Relaxed structures: Be2Zr

In Be2Zr, every Zr atom was replaced by Ti, Nb or Ta. Each began in the structure of Be2Zr, and the atoms and the lattice relaxed within its symmetry.

Be2Zr (P6/mmm), relaxed in LDA (GPAW):
{"group": "P6/mmm", "cell": {"a": 3.759, "c": 3.185}, "sites": [["Be", "2d", "1/3", "2/3", 0.5], ["Zr", "1a", 0, 0, 0]]}

Be2Zr (P6/mmm), relaxed in MS-B86bl (VASP):
{"group": "P6/mmm", "cell": {"a": 3.83, "c": 3.241}, "sites": [["Be", "2d", "1/3", "2/3", 0.5], ["Zr", "1a", 0, 0, 0]]}

Be2Zr (P6/mmm), relaxed in LAK (VASP):
{"group": "P6/mmm", "cell": {"a": 3.835, "c": 3.289}, "sites": [["Be", "2d", "1/3", "2/3", 0.5], ["Zr", "1a", 0, 0, 0]]}

Be2Zr (P6/mmm), relaxed in HSE06 (our DFT code):
{"group": "P6/mmm", "cell": {"a": 3.814, "c": 3.221}, "sites": [["Be", "2d", "1/3", "2/3", 0.5], ["Zr", "1a", 0, 0, 0]]}

Be2Zr (P6/mmm), relaxed in HISS (our DFT code):
{"group": "P6/mmm", "cell": {"a": 3.817, "c": 3.217}, "sites": [["Be", "2d", "1/3", "2/3", 0.5], ["Zr", "1a", 0, 0, 0]]}

Be2Ti (P6/mmm), relaxed in r2SCAN (our DFT code):
{"group": "P6/mmm", "cell": {"a": 3.701, "c": 2.872}, "sites": [["Be", "2d", "1/3", "2/3", 0.5], ["Ti", "1a", 0, 0, 0]]}

Be2Ti (P6/mmm), relaxed in PBEsol (our DFT code):
{"group": "P6/mmm", "cell": {"a": 3.684, "c": 2.849}, "sites": [["Be", "2d", "1/3", "2/3", 0.5], ["Ti", "1a", 0, 0, 0]]}

Be2Ti (P6/mmm), relaxed in LDA (GPAW):
{"group": "P6/mmm", "cell": {"a": 3.651, "c": 2.82}, "sites": [["Be", "2d", "1/3", "2/3", 0.5], ["Ti", "1a", 0, 0, 0]]}

Be2Ti (P6/mmm), relaxed in MS-B86bl (VASP):
{"group": "P6/mmm", "cell": {"a": 3.726, "c": 2.879}, "sites": [["Be", "2d", "1/3", "2/3", 0.5], ["Ti", "1a", 0, 0, 0]]}

Be2Ti (P6/mmm), relaxed in LAK (VASP):
{"group": "P6/mmm", "cell": {"a": 3.717, "c": 2.911}, "sites": [["Be", "2d", "1/3", "2/3", 0.5], ["Ti", "1a", 0, 0, 0]]}

Be2Ti (P6/mmm), relaxed in HSE06 (our DFT code):
{"group": "P6/mmm", "cell": {"a": 3.695, "c": 2.85}, "sites": [["Be", "2d", "1/3", "2/3", 0.5], ["Ti", "1a", 0, 0, 0]]}

Be2Ti (P6/mmm), relaxed in HISS (our DFT code):
{"group": "P6/mmm", "cell": {"a": 3.694, "c": 2.833}, "sites": [["Be", "2d", "1/3", "2/3", 0.5], ["Ti", "1a", 0, 0, 0]]}

Be2Nb (P6/mmm), relaxed in PBEsol (our DFT code):
{"group": "P6/mmm", "cell": {"a": 3.63, "c": 3.002}, "sites": [["Be", "2d", "1/3", "2/3", 0.5], ["Nb", "1a", 0, 0, 0]]}

Be2Nb (P6/mmm), relaxed in LDA (GPAW):
{"group": "P6/mmm", "cell": {"a": 3.594, "c": 2.99}, "sites": [["Be", "2d", "1/3", "2/3", 0.5], ["Nb", "1a", 0, 0, 0]]}

Be2Nb (P6/mmm), relaxed in MS-B86bl (VASP):
{"group": "P6/mmm", "cell": {"a": 3.662, "c": 3.012}, "sites": [["Be", "2d", "1/3", "2/3", 0.5], ["Nb", "1a", 0, 0, 0]]}

Be2Nb (P6/mmm), relaxed in LAK (VASP):
{"group": "P6/mmm", "cell": {"a": 3.681, "c": 3.063}, "sites": [["Be", "2d", "1/3", "2/3", 0.5], ["Nb", "1a", 0, 0, 0]]}

Be2Nb (P6/mmm), relaxed in HSE06 (our DFT code):
{"group": "P6/mmm", "cell": {"a": 3.641, "c": 2.996}, "sites": [["Be", "2d", "1/3", "2/3", 0.5], ["Nb", "1a", 0, 0, 0]]}

Be2Nb (P6/mmm), relaxed in HISS (our DFT code):
{"group": "P6/mmm", "cell": {"a": 3.643, "c": 2.976}, "sites": [["Be", "2d", "1/3", "2/3", 0.5], ["Nb", "1a", 0, 0, 0]]}

Be2Ta (P6/mmm), relaxed in r2SCAN (our DFT code):
{"group": "P6/mmm", "cell": {"a": 3.632, "c": 2.984}, "sites": [["Be", "2d", "1/3", "2/3", 0.5], ["Ta", "1a", 0, 0, 0]]}

Be2Ta (P6/mmm), relaxed in PBEsol (our DFT code):
{"group": "P6/mmm", "cell": {"a": 3.617, "c": 2.973}, "sites": [["Be", "2d", "1/3", "2/3", 0.5], ["Ta", "1a", 0, 0, 0]]}

Be2Ta (P6/mmm), relaxed in LDA (GPAW):
{"group": "P6/mmm", "cell": {"a": 3.585, "c": 2.96}, "sites": [["Be", "2d", "1/3", "2/3", 0.5], ["Ta", "1a", 0, 0, 0]]}

Be2Ta (P6/mmm), relaxed in MS-B86bl (VASP):
{"group": "P6/mmm", "cell": {"a": 3.649, "c": 2.973}, "sites": [["Be", "2d", "1/3", "2/3", 0.5], ["Ta", "1a", 0, 0, 0]]}

Be2Ta (P6/mmm), relaxed in LAK (VASP):
{"group": "P6/mmm", "cell": {"a": 3.649, "c": 3.019}, "sites": [["Be", "2d", "1/3", "2/3", 0.5], ["Ta", "1a", 0, 0, 0]]}

Be2Ta (P6/mmm), relaxed in HSE06 (our DFT code):
{"group": "P6/mmm", "cell": {"a": 3.629, "c": 2.974}, "sites": [["Be", "2d", "1/3", "2/3", 0.5], ["Ta", "1a", 0, 0, 0]]}

Be2Ta (P6/mmm), relaxed in HISS (our DFT code):
{"group": "P6/mmm", "cell": {"a": 3.624, "c": 2.964}, "sites": [["Be", "2d", "1/3", "2/3", 0.5], ["Ta", "1a", 0, 0, 0]]}

Be2Ta (P6/mmm), held on the lattice of Be2Zr, relaxed in r2SCAN (our DFT code):
{"group": "P6/mmm", "cell": {"a": 3.813, "c": 3.252}, "sites": [["Be", "2d", "1/3", "2/3", 0.5], ["Ta", "1a", 0, 0, 0]]}

Be2Ta (P6/mmm), held on the lattice of Be2Zr, relaxed in PBEsol (our DFT code):
{"group": "P6/mmm", "cell": {"a": 3.789, "c": 3.217}, "sites": [["Be", "2d", "1/3", "2/3", 0.5], ["Ta", "1a", 0, 0, 0]]}

Be2Ta (P6/mmm), held on the lattice of Be2Zr, relaxed in LDA (GPAW):
{"group": "P6/mmm", "cell": {"a": 3.759, "c": 3.185}, "sites": [["Be", "2d", "1/3", "2/3", 0.5], ["Ta", "1a", 0, 0, 0]]}

Be2Ta (P6/mmm), held on the lattice of Be2Zr, relaxed in MS-B86bl (VASP):
{"group": "P6/mmm", "cell": {"a": 3.83, "c": 3.241}, "sites": [["Be", "2d", "1/3", "2/3", 0.5], ["Ta", "1a", 0, 0, 0]]}

Be2Ta (P6/mmm), held on the lattice of Be2Zr, relaxed in LAK (VASP):
{"group": "P6/mmm", "cell": {"a": 3.835, "c": 3.289}, "sites": [["Be", "2d", "1/3", "2/3", 0.5], ["Ta", "1a", 0, 0, 0]]}

Be2Ta (P6/mmm), held on the lattice of Be2Zr, relaxed in HSE06 (our DFT code):
{"group": "P6/mmm", "cell": {"a": 3.814, "c": 3.221}, "sites": [["Be", "2d", "1/3", "2/3", 0.5], ["Ta", "1a", 0, 0, 0]]}

Be2Ta (P6/mmm), held on the lattice of Be2Zr, relaxed in HISS (our DFT code):
{"group": "P6/mmm", "cell": {"a": 3.817, "c": 3.217}, "sites": [["Be", "2d", "1/3", "2/3", 0.5], ["Ta", "1a", 0, 0, 0]]}
